Computed properties of Fe2Te (Cmcm)

This crystal was derived from Ni2Se (Cmcm) by replacing Se by Te, then replacing Ni by Fe.

How was it computed?
rVV10: plane-wave DFT (our DFT code), gave the structure
HSE06: hybrid DFT (our DFT code), at the rVV10 geometry
HISS: hybrid DFT (our DFT code), at the rVV10 geometry

Computing times, on virtual CPUs of a shared AMD EPYC server
Method | k-points | One run
rVV10 (our DFT code) | 11×11×11 | 2.7 min on 2 CPUs
HSE06 (our DFT code) | 9×9×9 | 76 s on 16 CPUs
HISS (our DFT code) | 6×6×6 | 73 s on 6 CPUs
PBEsol+DMFT (w2dynamics) | 10×10×10 | not given
One run is the wall time to compute the 6-atom cell from scratch, at fixed geometry with those k-points, plus any analysis of its bands, orbitals and charges, which differs between methods. DMFT's k-points and times are for primitive cells, which can have fewer atoms, and one run covers its bands and all the iterations of its loop.

HSE06 tends to make a metal's bands too wide and its moments too large, so a GGA is often nearer to measurement. HISS is a doubly range-separated hybrid on PBE, with exact exchange only at middle range. The density of states is a broadened average over interpolated bands, and can be 20% or more from the value at the Fermi level itself. Bulk Fe2Te was computed with parallel spins. At its relaxed geometry under rVV10, one antiparallel start ends within 15 meV per magnetic atom, so the true order is left open. The geometry comes from the rVV10 functional, which tends to make lattice constants too large, by up to about 3%. A review of the runs doubts the formation energy from HSE06 (our DFT code), as the result may owe much to the strain of another method's geometry. A review of the runs doubts the formation energy from HSE06 (our DFT code), as the reference from which the result counts may be unsound.

Where are the atoms?
The crystal is orthorhombic (Cmcm). Its primitive cell in POSCAR format:
Fe2Te
1.0
0 3.5986 0
3.6387 0 0
0 1.7993 -8.3113
Fe Te
4 2
Direct
0.0461 0.75 0.9078
0.9539 0.25 0.0922
0.4558 0.75 0.0884
0.5442 0.25 0.9116
0.8435 0.75 0.3129
0.1565 0.25 0.6871

What does the calculation predict?
Property | rVV10 | HSE06 | HISS
Formation energy (eV/atom) | 0.018 | n/a | n/a
Spin moment per atom (μB) | 0.02 | 1.85 | 1.94
Volume per atom (Å³) | 18.14 | n/a | n/a
Density of states at E_F (states/eV per atom) | 0.72 | 0.32 | n/a

It has no band gap in rVV10, and the states at the Fermi level are mainly Fe d. It has none in HSE06 either. In VASP, rVV10 gives a density of states at E_F of 0.87 states/eV per atom. r2SCAN+rVV10 in our DFT code has no result, as it relaxes the crystal to another structure. Dynamical mean-field theory (PBEsol+DMFT in w2dynamics; U = 6.6 eV and J = 0.82 eV on Fe d; a static U of 2 eV on Te p) describes the paramagnet at 600 K. Such results depend on U and J, and some true Mott insulators stay metals. The paramagnet is a Fermi liquid. It has a mass enhancement of 1.7 and no large unscreened d moment.